Computed properties of PbHg3SeTe3 (Pmm2)

PbHg3SeTe3 was derived from PbCd3SeTe3 (Pmm2; itself made from Cd4SeTe3 by substitution) by replacing Cd by Hg.

Method
HSE06: hybrid DFT (VASP), gave the structure
r2SCAN: meta-GGA DFT (VASP), relaxed for itself
PET-OMat-S+D3(BJ): machine-learned potential, relaxed for itself

Computing times, on virtual CPUs of a shared Intel Xeon server
Method | k-points | One run
HSE06 (VASP) | 4×2×3 | not given
r2SCAN (VASP) | 6×3×4 | not given
r2SCAN+D3(BJ) (GPAW) | 6×3×4 | 5.7 min on 8 CPUs
HLE17 (VASP) | 6×3×4 | not given
Hartree-Fock (VASP) | 3×2×2 | not given
PET-OMat-S+D3(BJ) | n/a | under 1 s on 1 CPU
One run is the wall time to compute the 8-atom cell from scratch, at fixed geometry with those k-points, plus any analysis of its bands, orbitals and charges, which differs between methods. Semilocal runs correct the energies, forces and stresses of HSE06 (VASP) for a coarse k-mesh, and a single run's time leaves them out.

Spin-orbit coupling is left out of the properties listed below, though the crystal holds Hg, Pb and Te. The HSE06 k-mesh is coarse, which can put its gap about 0.05 eV off.

Structure
The crystal is orthorhombic (Pmm2). Its primitive cell in extended XYZ format, in Å:
8
Lattice="4.6989 0 0 0 9.3003 0 0 0 6.7088" pbc="T T T"
Se 2.349 0 4.7
Hg 2.349 6.884 3.402
Hg 0 4.65 0.125
Hg 2.349 2.416 3.402
Te 0 6.924 1.803
Te 2.349 4.65 5.17
Te 0 2.377 1.803
Pb 0 0 6.43

Properties
Property | HSE06 | r2SCAN | PET-OMat-S+D3(BJ)
Band gap (eV) | 1.01 | 0.64 | n/a
Formation energy (eV/atom) | −0.271 | −0.219 | −0.112
Volume per atom (Å³) | 36.65 | 36.73 | 36.48
Harmonic-mean electron mass (m_e) | n/a | 0.200 | n/a
Harmonic-mean hole mass (m_e) | n/a | 2.20 | n/a

In HSE06 the gap is indirect. In Quantum ESPRESSO, PBEsol gives a harmonic-mean hole mass of 2.15 m_e (while in VASP it gives 1.91 m_e). Hartree-Fock typically makes a semiconductor's gap 5.9 eV too wide. Hartree-Fock in the program VASP disagrees on the band gap, giving 5.90 eV. HLE17 in the program VASP disagrees on the harmonic-mean electron mass, giving 0.403 m_e.

Stability
At 0 K, PBEsol in the program VASP finds a vibration that is very soft or unstable.